Relaxed structures: TaNb2V2N5

The amount of Cr in TaNb2V2N5 was varied, by putting it in place of one V atom (site 2 of 2) in cells of 30 and 20 atoms. In each cell the atoms and the lattice relaxed.

Cr substituting for V (site 2 of 2) in TaNb2V2N5 (P3m1), 16.7% Cr, relaxed in PBEsol (VASP) (doubtful):
{"group": "P31m", "cell": {"a": 4.949, "c": 13.811}, "sites": [["Cr", "1a", 0, 0, 0.4975], ["N", "3c", 0, 0.6662, 0.5905], ["N", "3c", 0, 0.6664, 0.4056], ["N", "3c", 0, 0.6667, 0.0093], ["N", "3c", 0, 0.6672, 0.1957], ["N", "3c", 0, 0.6672, 0.799], ["Nb", "1a", 0, 0, 0.3006], ["Nb", "1a", 0, 0, 0.9047], ["Nb", "2b", "1/3", "2/3", 0.3003], ["Nb", "2b", "1/3", "2/3", 0.9047], ["Ta", "1a", 0, 0, 0.6947], ["Ta", "2b", "1/3", "2/3", 0.695], ["V", "1a", 0, 0, 0.1025], ["V", "2b", "1/3", "2/3", 0.1025], ["V", "2b", "1/3", "2/3", 0.4974]]}

Cr substituting for V (site 2 of 2) in TaNb2V2N5 (P3m1), 25% Cr, relaxed in PBEsol (VASP) (doubtful):
20
Lattice="2.8591 0 0 -1.4296 2.4761 0 0 0 27.5714" pbc="T T T"
N 1.43 0.825 0.158
V 0 0 1.441
N 1.43 0.825 2.73
Nb 0 0 4.173
N 1.43 0.825 5.61
Cr 0 0 6.853
N 1.43 0.825 8.135
Ta 0 0 9.546
N 1.43 0.825 10.984
Nb 0 0 12.442
N 1.43 0.825 13.882
V 0 0 15.174
N 1.43 0.825 16.456
Nb 0 0 17.91
N 1.43 0.825 19.361
V 0 0 20.644
N 1.43 0.825 21.94
Ta 0 0 23.383
N 1.43 0.825 24.827
Nb 0 0 26.279
